Relaxed structures: ScInGaN3

The amount of O in ScInGaN3 was varied, by putting it in place of one N atom (next to 3 Ga and 3 Sc) in cells of 54, 24 and 12 atoms. In each cell the atoms and the lattice relaxed.

O substituting for N (next to 3 Ga and 3 Sc) in ScInGaN3 (P3m1), 3.7% O, relaxed in PBEsol:
{"group": "R3m", "cell": {"a": 9.489, "c": 23.029}, "sites": [["Ga", "9b", 0.216, 0.4319, 0.4435], ["Ga", "9b", 0.2217, 0.4434, 0.7798], ["Ga", "9b", 0.2219, 0.1109, 0.4463], ["In", "3a", 0, 0, 0.0014], ["In", "3a", 0, 0, 0.3328], ["In", "3a", 0, 0, 0.6679], ["In", "18c", 0.0001, 0.3329, 0.0002], ["N", "3a", 0, 0, 0.1638], ["N", "3a", 0, 0, 0.4973], ["N", "9b", 0.1091, 0.2183, 0.7314], ["N", "9b", 0.1096, 0.5548, 0.7288], ["N", "9b", 0.1102, 0.2205, 0.3946], ["N", "9b", 0.2221, 0.111, 0.2732], ["N", "9b", 0.2221, 0.4442, 0.2743], ["N", "9b", 0.2222, 0.1111, 0.941], ["N", "18c", 0.0023, 0.3346, 0.4975], ["O", "3a", 0, 0, 0.8376], ["Sc", "9b", 0.109, 0.5545, 0.5534], ["Sc", "9b", 0.1109, 0.2217, 0.5529], ["Sc", "9b", 0.1109, 0.5555, 0.8853]]}

O substituting for N (next to 3 Ga and 3 Sc) in ScInGaN3 (P3m1), 8.33% O, relaxed in PBEsol:
{"group": "P3m1", "cell": {"a": 6.32, "c": 7.709}, "sites": [["Ga", "1b", "1/3", "2/3", 0.3257], ["Ga", "3d", 0.3474, 0.1737, 0.3352], ["In", "1a", 0, 0, 0.6632], ["In", "3d", 0.0012, 0.5006, 0.6672], ["N", "1b", "1/3", "2/3", 0.8446], ["N", "1c", "2/3", "1/3", 0.4848], ["N", "3d", 0.1646, 0.3292, 0.4746], ["N", "3d", 0.3324, 0.1662, 0.8437], ["N", "3d", 0.501, 0.002, 0.1767], ["O", "1a", 0, 0, 0.1613], ["Sc", "1c", "2/3", "1/3", 0.008], ["Sc", "3d", 0.1676, 0.3352, 0.0067]]}
